Relaxed structures: InBO3

One point defect at a time was put into InBO3: B vacancy; O vacancy; In vacancy. The perfect cell has 40 atoms. Its lattice was held, and the atoms relaxed.

A neutral B vacancy in InBO3 (R-3c), 40-atom cell, spin-polarized, relaxed in PBE:
{"group": "R32", "cell": {"a": 9.781, "c": 15.752}, "sites": [["B", "3b", 0, 0, 0.5], ["B", "9d", 0, 0.5016, 0], ["B", "9e", 0, 0.5012, 0.5], ["In", "6c", 0, 0, 0.2506], ["In", "18f", 0.0042, 0.5006, 0.7512], ["O", "9d", 0, 0.3595, 0], ["O", "9d", 0, 0.8589, 0], ["O", "9e", 0, 0.142, 0.5], ["O", "9e", 0, 0.6426, 0.5], ["O", "18f", 0.0233, 0.8314, 0.3337], ["O", "18f", 0.0263, 0.1922, 0.8317]]}

A neutral O vacancy in InBO3 (R-3c), 40-atom cell, relaxed in r2SCAN:
39
Lattice="0 5.5897 5.1711 -4.8408 -2.7949 5.1711 4.8408 -2.7949 5.1711" pbc="T T T"
In -2.415 -1.387 2.616
In -0.015 2.799 2.611
O 0.687 -1.169 3.846
O -1.386 0.034 3.888
B -0.01 0.01 3.893
O 0.667 1.219 3.915
In 4.833 -2.779 5.18
In 2.418 1.414 5.189
O -3.129 -2.585 6.441
O -1.025 -1.469 6.381
B -2.391 -1.417 6.419
O -0.701 3.979 6.445
B 2.414 -1.387 6.501
O 3.794 -1.377 6.482
O -3.081 -0.214 6.481
O 1.729 -0.189 6.471
O -0.698 1.599 6.482
B -0.007 2.793 6.481
O 1.367 2.777 6.518
O 1.726 -2.566 6.553
In -2.418 -4.137 7.728
In -0.049 -0.092 7.666
B -2.409 1.404 9.046
O -1.722 2.588 9.036
O 0.675 -3.963 9.069
O -1.39 -2.766 9.05
B -0.016 -2.774 9.059
O 0.666 -1.572 9.071
O -1.708 0.211 9.051
O 2.924 0.281 9.072
O -3.793 1.387 9.073
O 3.058 2.64 9.072
B 2.324 1.495 9.162
In 0.223 2.545 10.135
In 2.395 -1.396 10.369
O -0.693 1.177 11.64
O -0.698 -1.207 11.672
B -0.014 -0.011 11.676
O 1.364 -0.007 11.675

A neutral In vacancy in InBO3 (R-3c), 40-atom cell, spin-polarized, relaxed in PBE:
{"group": "R-3", "cell": {"a": 9.781, "c": 15.752}, "sites": [["B", "6c", 0, 0, 0.2493], ["B", "18f", 0.0004, 0.5008, 0.7485], ["In", "3a", 0, 0, 0], ["In", "9d", 0, 0.5, 0.5], ["In", "9e", 0, 0.5, 0], ["O", "18f", 0.0001, 0.6415, 0.7514], ["O", "18f", 0.0001, 0.8586, 0.2484], ["O", "18f", 0.0249, 0.1889, 0.0845], ["O", "18f", 0.0269, 0.8275, 0.5922]]}
